Crystal record: In4Al4P3As5 (Cm)

The starting structure is that of InAs (F-43m), with 1/2 of the In replaced by Al and 3/8 of the As replaced by P in one ordered arrangement.

Method
The geometry is from r2SCAN (our DFT code, 500 eV cutoff) under symmetry constraints. Single-point runs followed with the hybrid HSE06 (VASP).

Computing times, on virtual CPUs of a shared Intel Xeon server
Method | k-points | One run
r2SCAN (our DFT code) | 7×7×2 | 4.3 min on 4 CPUs
r2SCAN+D3(BJ)-ATM (our DFT code) | 7×7×2 | 3.6 min on 2 CPUs
HSE06 (VASP) | 4×4×1 | not given
PBE0 (our DFT code) | 5×5×2 | 2.8 min on 8 CPUs
One run is the wall time to compute the 16-atom cell from scratch, at fixed geometry with those k-points, plus any analysis of its bands, orbitals and charges, which differs between methods. Semilocal runs correct the energies, forces and stresses of PBE0 (our DFT code) for a coarse k-mesh, and a single run's time leaves them out.

The formation energy's elemental references include orthorhombic P.

Properties
Band gap (eV): r2SCAN gives 1.38, HSE06 gives 1.68
Formation energy (eV/atom): r2SCAN gives −0.516
Volume per atom (Å³): r2SCAN gives 24.48

In r2SCAN the gap is direct; the valence edge is mainly As p; the conduction edge is mainly In s and As s. PBE0 typically makes a semiconductor's gap 0.5 eV too wide. The hybrid PBE0 in our DFT code disagrees on the band gap, giving 2.28 eV. PBEsol in our DFT code disagrees on the formation energy, giving −0.333 eV/atom. The tight-binding model GFN1-xTB has no result, as it failed a test of convergence.

Stability
At 0 K, r2SCAN finds no imaginary vibration at the zone centre.

Structure
The crystal is monoclinic (Cm). Its primitive cell in POSCAR format:
In4Al4P3As5
1.0
6.8021 -2.0496 -0.0055
6.8021 2.0496 -0.0055
-2.4848 0 14.0499
Al P As In
4 3 5 4
Direct
0.0688 0.0688 0.8533
0.5516 0.5516 0.0773
0.8117 0.8117 0.9636
0.8136 0.8136 0.4709
0.9925 0.9925 0.9938
0.5149 0.5149 0.7704
0.2492 0.2492 0.8844
0.9944 0.9944 0.5015
0.2565 0.2565 0.3824
0.499 0.499 0.2329
0.7352 0.7352 0.1074
0.7591 0.7591 0.625
0.5643 0.5643 0.6051
0.0616 0.0616 0.3397
0.3041 0.3041 0.2115
0.3233 0.3233 0.7308